Cubic CoNiRh4S8 from first principles

CoNiRh4S8 was built from CuRh2S4 (Fd-3m) by replacing 50% of the Cu by Ni in an ordered pattern, then replacing Cu by Co.

How was it computed?
PBE: plane-wave DFT (Quantum ESPRESSO), gave the structure
MACE-MPA-0: machine-learned potential, relaxed for itself

Computing times, on virtual CPUs of a shared server
Method | k-points | One run
PBE (Quantum ESPRESSO) | 6×6×6 | 4.2 min on 8 CPUs
r2SCAN (GPAW) | 6×6×6 | not given
MACE-MPA-0 | n/a | under 1 s on 1 CPU
One run is the wall time to compute the 14-atom cell from scratch, at fixed geometry with those k-points, plus any analysis of its bands, orbitals and charges, which differs between methods.

The formation energy's elemental references include the S8 molecule. The spins were started parallel, and another order may lie lower.

Where are the atoms?
The crystal is cubic (F-43m). Its primitive cell in fractional coordinates:
a, b, c = 6.86, 6.86, 6.86 Å; α, β, γ = 60°, 60°, 60°
S 0.8693 0.8693 0.8693
S 0.8653 0.3782 0.3782
S 0.3782 0.3782 0.8653
S 0.3782 0.8653 0.3782
S 0.8693 0.8693 0.392
S 0.8693 0.392 0.8693
S 0.3782 0.3782 0.3782
S 0.392 0.8693 0.8693
Ni 0 0 0
Co 0.25 0.25 0.25
Rh 0.127 0.6243 0.6243
Rh 0.6243 0.6243 0.6243
Rh 0.6243 0.127 0.6243
Rh 0.6243 0.6243 0.127

What does the calculation predict?
Formation energy (eV/atom): PBE gives −0.460, MACE-MPA-0 gives −0.464
Spin moment per atom (μB): PBE gives 0.07
Volume per atom (Å³): PBE gives 16.31, MACE-MPA-0 gives 16.26
Bulk modulus (GPa): MACE-MPA-0 gives 103

It has no band gap in PBE, and the states at the Fermi level are mainly S p, Rh d and Co d. Local-orbital PBE in the program CP2K has no result, as it failed a test of convergence.

What is known of its stability?
At 0 K, MACE-MPA-0 finds no imaginary vibration at the zone centre.